TiVCr2N4 (P2/m)

TiVCr2N4 was modelled from TiVCr2N4 (Pmmm; itself made from TiN by substitution) by rearranging the Ti and V atoms into a pattern of space group P2/m.

The geometry is from r2SCAN (VASP, 520 eV cutoff) under symmetry constraints. Values from the machine-learned potential MACE-MPA-0 follow a separate relaxation.

Computing times, on virtual CPUs of a shared Intel Xeon server
Method | k-points | One run
r2SCAN (VASP) | 6×5×4 | 60 min on 16 CPUs
HSE06 (VASP) | 3×3×2 | 61 min on 16 CPUs
MACE-MPA-0 | n/a | 1.7 s on 1 CPU
One run is the wall time to compute the 24-atom cell from scratch, at fixed geometry with those k-points, plus any analysis of its bands, orbitals and charges, which differs between methods.

A machine-learned potential finds that this structure, once disturbed, distorts and gains at least 5 meV per atom. In a related crystal, the density of states within 0.4 eV of E_F still moved on a denser k-mesh. r2SCAN tends to overstate a metal's moments. The density of states is a broadened average over interpolated bands, and can be 20% or more from the value at the Fermi level itself. Bulk TiVCr2N4 (P2/m order) was computed with parallel spins. At its relaxed geometry under PBEsol, one antiparallel start ends about 60 meV per magnetic atom higher, and no other order was tried. That test may not hold for r2SCAN, which finds much larger moments.

{"space_group": "P2/m (No. 10)", "abc_angstrom": [5.125, 5.937, 7.246], "angles": [90, 90.05, 90], "sites": [["N", "2l", 0.5, 0.2483, 0.5], ["N", "4o", 0.8317, 0.2476, 0.1679], ["N", "2n", 0.3303, 0.5, 0.1648], ["N", "1f", 0, 0.5, 0.5], ["N", "2m", 0.3355, 0, 0.1689], ["N", "1c", 0, 0, 0.5], ["Ti", "2n", 0.3277, 0.5, 0.6704], ["V", "1b", 0, 0.5, 0], ["V", "2m", 0.6574, 0, 0.3402], ["Ti", "1a", 0, 0, 0], ["Cr", "4o", 0.1656, 0.2506, 0.3333], ["Cr", "2j", 0.5, 0.2489, 0]]}

Property | r2SCAN | MACE-MPA-0
Formation energy (eV/atom) | −1.175 | −0.920
Spin moment per atom (μB) | 0.84 | n/a
Volume per atom (Å³) | 9.19 | 8.66
Density of states within 0.4 eV of E_F (states/eV per atom) | 0.42 | n/a

It has no band gap in r2SCAN, and the states at the Fermi level are mainly V d and Cr d. PBEsol+DMFT in the program w2dynamics has no result, as it moved more charge than its fixed density allows.

At 0 K, MACE-MPA-0 finds it unstable, with imaginary vibration at the zone centre (down to 64i cm⁻¹).